Trigonal Hf2Nb2CN from first principles

Hf2Nb2CN was derived from Ta2Nb2CN (P3m1; itself made from Ta2N by substitution) by replacing Ta by Ti, then replacing Ti by Hf.

Method
r2SCAN: meta-GGA DFT (VASP), gave the structure
HSE06: hybrid DFT (VASP), at the r2SCAN geometry
PBEsol: plane-wave DFT (VASP), relaxed for itself
MACE-MPA-0: machine-learned potential, relaxed for itself

Computing times, on virtual CPUs of a shared Intel Xeon server
Method | k-points | One run
r2SCAN (VASP) | 15×15×4 | not given
r2SCAN (GPAW) | 15×15×4 | 6.7 min on 8 CPUs
PBEsol (VASP) | 15×15×4 | not given
OFR2 (VASP) | 15×15×4 | not given
HSE06 (VASP) | 12×12×4 | not given
MACE-MPA-0 | n/a | under 1 s on 1 CPU
One run is the wall time to compute the 6-atom cell from scratch, at fixed geometry with those k-points, plus any analysis of its bands, orbitals and charges, which differs between methods. HSE06 (VASP) takes its exact exchange from every second k-point along each axis.

The formation energy's elemental references include diamond-cubic C. HSE06 tends to make a metal's bands too wide and its moments too large, so a GGA is often nearer to measurement. The density of states is a broadened average over interpolated bands, and can be 20% or more from the value at the Fermi level itself.

Structure
The crystal is trigonal (P3m1). Its primitive cell in extended XYZ format, in Å:
6
Lattice="3.1721 0 0 -1.5861 2.7472 0 0 0 10.1695" pbc="T T T"
C 0 0 4.982
N 0 0 0.075
Nb 1.586 0.916 3.771
Nb 0 1.831 1.298
Hf 1.586 0.916 8.974
Hf 0 1.831 6.324

Properties
Property | r2SCAN | HSE06 | PBEsol | MACE-MPA-0
Formation energy (eV/atom) | −0.950 | n/a | −0.902 | −0.839
Volume per atom (Å³) | 14.77 | n/a | 14.47 | 14.99
Bulk modulus (GPa) | n/a | n/a | n/a | 198
Density of states at E_F (states/eV per atom) | 0.58 | 0.45 | 0.66 | n/a

It has no band gap in r2SCAN, and the states at the Fermi level are mainly Hf d and Nb d. It has none in HSE06 either.

Stability
At 0 K, MACE-MPA-0 finds no imaginary vibration in a supercell of 24 atoms.